Relaxed structures: Cu2GaAlS2Se2

In Cu2GaAlS2Se2, every S atom was replaced by O or Te. Each began in the structure of Cu2GaAlS2Se2, and the atoms and the lattice relaxed within its symmetry.

Cu2GaAlS2Se2 (C2), relaxed in HSE06:
{"group": "C2", "cell": {"a": 7.768, "b": 10.793, "c": 5.474, "beta": 134.78}, "sites": [["Al", "2b", 0, 0.7318, 0.5], ["Cu", "2a", 0, 0.0019, 0], ["Cu", "2b", 0, 0.2242, 0.5], ["Ga", "2a", 0, 0.4898, 0], ["S", "4c", 0.2364, 0.6131, 0.4875], ["Se", "4c", 0.2471, 0.8612, 0.9988]]}

Cu2GaAlO2Se2 (C2), unstable to distortion according to a learned potential, relaxed in HSE06:
{"group": "C2", "cell": {"a": 7.636, "b": 9.31, "c": 5.113, "beta": 131.81}, "sites": [["Al", "2b", 0, 0.2981, 0.5], ["Cu", "2a", 0, 0.9832, 0], ["Cu", "2b", 0, 0.7825, 0.5], ["Ga", "2a", 0, 0.4891, 0], ["O", "4c", 0.1592, 0.3868, 0.9022], ["Se", "4c", 0.2436, 0.1385, 0.4968]]}
